Relaxed structures: Mg2ZrO4

In Mg2ZrO4, every Mg atom was replaced by Zn or Cd. Each began in the structure of Mg2ZrO4, and the atoms and the lattice relaxed within its symmetry.

Mg2ZrO4 (Imma), relaxed in LDA (VASP):
{"group": "Imma", "cell": {"a": 5.987, "b": 6.263, "c": 8.56}, "sites": [["Mg", "4d", 0.25, 0.25, 0.75], ["Mg", "4e", 0, 0.25, 0.3659], ["O", "8h", 0, 0.0184, 0.76], ["O", "8i", 0.2323, 0.25, 0.996], ["Zr", "4a", 0, 0, 0]]}

Mg2ZrO4 (Imma), relaxed in vdW-DF3-opt2 (Quantum ESPRESSO):
{"group": "Imma", "cell": {"a": 6.074, "b": 6.33, "c": 8.684}, "sites": [["Mg", "4d", 0.25, 0.25, 0.75], ["Mg", "4e", 0, 0.25, 0.3656], ["O", "8h", 0, 0.0179, 0.7612], ["O", "8i", 0.2319, 0.25, 0.9963], ["Zr", "4a", 0, 0, 0]]}

Mg2ZrO4 (Imma), relaxed in r2SCAN+D3(BJ) (our DFT code):
{"group": "Imma", "cell": {"a": 6.032, "b": 6.305, "c": 8.617}, "sites": [["Mg", "4d", 0.25, 0.25, 0.75], ["Mg", "4e", 0, 0.25, 0.3659], ["O", "8h", 0, 0.0181, 0.7604], ["O", "8i", 0.2324, 0.25, 0.9961], ["Zr", "4a", 0, 0, 0]]}

Mg2ZrO4 (Imma), relaxed in vdW-DF (SIESTA):
{"group": "Imma", "cell": {"a": 6.197, "b": 6.426, "c": 8.861}, "sites": [["Mg", "4d", 0.25, 0.25, 0.75], ["Mg", "4e", 0, 0.25, 0.3655], ["O", "8h", 0, 0.0179, 0.7632], ["O", "8i", 0.2306, 0.25, 0.9964], ["Zr", "4a", 0, 0, 0]]}

Zn2ZrO4 (Imma), relaxed in PBEsol (our DFT code):
{"group": "Imma", "cell": {"a": 5.978, "b": 6.303, "c": 8.731}, "sites": [["O", "8h", 0, 0.0182, 0.2387], ["O", "8i", 0.232, 0.25, 0.9961], ["Zn", "4c", 0.25, 0.25, 0.25], ["Zn", "4e", 0, 0.25, 0.6403], ["Zr", "4a", 0, 0, 0]]}

Zn2ZrO4 (Imma), relaxed in LDA (VASP):
{"group": "Imma", "cell": {"a": 5.925, "b": 6.265, "c": 8.627}, "sites": [["O", "8h", 0, 0.0182, 0.2404], ["O", "8i", 0.2329, 0.25, 0.9966], ["Zn", "4c", 0.25, 0.25, 0.25], ["Zn", "4e", 0, 0.25, 0.6396], ["Zr", "4a", 0, 0, 0]]}

Zn2ZrO4 (Imma), relaxed in vdW-DF3-opt2 (Quantum ESPRESSO):
{"group": "Imma", "cell": {"a": 6.017, "b": 6.335, "c": 8.786}, "sites": [["O", "8h", 0, 0.0181, 0.2382], ["O", "8i", 0.2315, 0.25, 0.9961], ["Zn", "4c", 0.25, 0.25, 0.25], ["Zn", "4e", 0, 0.25, 0.64], ["Zr", "4a", 0, 0, 0]]}

Zn2ZrO4 (Imma), relaxed in r2SCAN+D3(BJ) (our DFT code):
{"group": "Imma", "cell": {"a": 5.975, "b": 6.317, "c": 8.696}, "sites": [["O", "8h", 0, 0.0179, 0.2395], ["O", "8i", 0.2325, 0.25, 0.9975], ["Zn", "4c", 0.25, 0.25, 0.25], ["Zn", "4e", 0, 0.25, 0.6396], ["Zr", "4a", 0, 0, 0]]}

Zn2ZrO4 (Imma), relaxed in vdW-DF (SIESTA):
{"group": "Imma", "cell": {"a": 6.132, "b": 6.44, "c": 8.986}, "sites": [["O", "8h", 0, 0.0176, 0.2354], ["O", "8i", 0.23, 0.25, 0.9976], ["Zn", "4c", 0.25, 0.25, 0.25], ["Zn", "4e", 0, 0.25, 0.6403], ["Zr", "4a", 0, 0, 0]]}

Cd2ZrO4 (Imma), relaxed in PBEsol (our DFT code):
{"group": "Imma", "cell": {"a": 6.383, "b": 6.503, "c": 9.517}, "sites": [["Cd", "4c", 0.25, 0.25, 0.25], ["Cd", "4e", 0, 0.25, 0.638], ["O", "8h", 0, 0.0101, 0.2186], ["O", "8i", 0.2155, 0.25, 0.9971], ["Zr", "4a", 0, 0, 0]]}

Cd2ZrO4 (Imma), relaxed in LDA (VASP):
{"group": "Imma", "cell": {"a": 6.333, "b": 6.472, "c": 9.433}, "sites": [["Cd", "4c", 0.25, 0.25, 0.25], ["Cd", "4e", 0, 0.25, 0.637], ["O", "8h", 0, 0.0096, 0.2194], ["O", "8i", 0.2157, 0.25, 0.9974], ["Zr", "4a", 0, 0, 0]]}

Cd2ZrO4 (Imma), relaxed in vdW-DF3-opt2 (Quantum ESPRESSO):
{"group": "Imma", "cell": {"a": 6.439, "b": 6.539, "c": 9.605}, "sites": [["Cd", "4c", 0.25, 0.25, 0.25], ["Cd", "4e", 0, 0.25, 0.6374], ["O", "8h", 0, 0.0094, 0.2176], ["O", "8i", 0.2147, 0.25, 0.9975], ["Zr", "4a", 0, 0, 0]]}

Cd2ZrO4 (Imma), relaxed in r2SCAN+D3(BJ) (our DFT code):
{"group": "Imma", "cell": {"a": 6.384, "b": 6.517, "c": 9.52}, "sites": [["Cd", "4c", 0.25, 0.25, 0.25], ["Cd", "4e", 0, 0.25, 0.6378], ["O", "8h", 0, 0.0096, 0.2184], ["O", "8i", 0.2162, 0.25, 0.9986], ["Zr", "4a", 0, 0, 0]]}

Cd2ZrO4 (Imma), relaxed in vdW-DF (SIESTA):
{"group": "Imma", "cell": {"a": 6.551, "b": 6.647, "c": 9.758}, "sites": [["Cd", "4c", 0.25, 0.25, 0.25], ["Cd", "4e", 0, 0.25, 0.6377], ["O", "8h", 0, 0.0097, 0.2165], ["O", "8i", 0.214, 0.25, 0.9984], ["Zr", "4a", 0, 0, 0]]}

Cd2ZrO4 (Imma), held on the lattice of Mg2ZrO4, relaxed in r2SCAN (our DFT code):
{"group": "Imma", "cell": {"a": 6.056, "b": 6.321, "c": 8.654}, "sites": [["Cd", "4d", 0.25, 0.25, 0.75], ["Cd", "4e", 0, 0.25, 0.3689], ["O", "8h", 0, 0.011, 0.7681], ["O", "8i", 0.216, 0.25, 0.0039], ["Zr", "4a", 0, 0, 0]]}

Cd2ZrO4 (Imma), held on the lattice of Mg2ZrO4, relaxed in PBEsol (our DFT code):
{"group": "Imma", "cell": {"a": 6.051, "b": 6.306, "c": 8.66}, "sites": [["Cd", "4d", 0.25, 0.25, 0.75], ["Cd", "4e", 0, 0.25, 0.3691], ["O", "8h", 0, 0.0107, 0.7682], ["O", "8i", 0.216, 0.25, 0.0045], ["Zr", "4a", 0, 0, 0]]}

Cd2ZrO4 (Imma), held on the lattice of Mg2ZrO4, relaxed in LDA (VASP):
{"group": "Imma", "cell": {"a": 5.987, "b": 6.263, "c": 8.56}, "sites": [["Cd", "4d", 0.25, 0.25, 0.75], ["Cd", "4e", 0, 0.25, 0.3699], ["O", "8h", 0, 0.0104, 0.7671], ["O", "8i", 0.2155, 0.25, 0.0046], ["Zr", "4a", 0, 0, 0]]}

Cd2ZrO4 (Imma), held on the lattice of Mg2ZrO4, relaxed in vdW-DF3-opt2 (Quantum ESPRESSO):
{"group": "Imma", "cell": {"a": 6.074, "b": 6.33, "c": 8.684}, "sites": [["Cd", "4d", 0.25, 0.25, 0.75], ["Cd", "4e", 0, 0.25, 0.3702], ["O", "8h", 0, 0.01, 0.7684], ["O", "8i", 0.215, 0.25, 0.0045], ["Zr", "4a", 0, 0, 0]]}

Cd2ZrO4 (Imma), held on the lattice of Mg2ZrO4, relaxed in r2SCAN+D3(BJ) (our DFT code):
{"group": "Imma", "cell": {"a": 6.032, "b": 6.305, "c": 8.617}, "sites": [["Cd", "4d", 0.25, 0.25, 0.75], ["Cd", "4e", 0, 0.25, 0.369], ["O", "8h", 0, 0.011, 0.7676], ["O", "8i", 0.2161, 0.25, 0.004], ["Zr", "4a", 0, 0, 0]]}

Cd2ZrO4 (Imma), held on the lattice of Mg2ZrO4, relaxed in vdW-DF (SIESTA):
{"group": "Imma", "cell": {"a": 6.197, "b": 6.426, "c": 8.862}, "sites": [["Cd", "4d", 0.25, 0.25, 0.75], ["Cd", "4e", 0, 0.25, 0.3698], ["O", "8h", 0, 0.01, 0.7706], ["O", "8i", 0.2144, 0.25, 0.0039], ["Zr", "4a", 0, 0, 0]]}
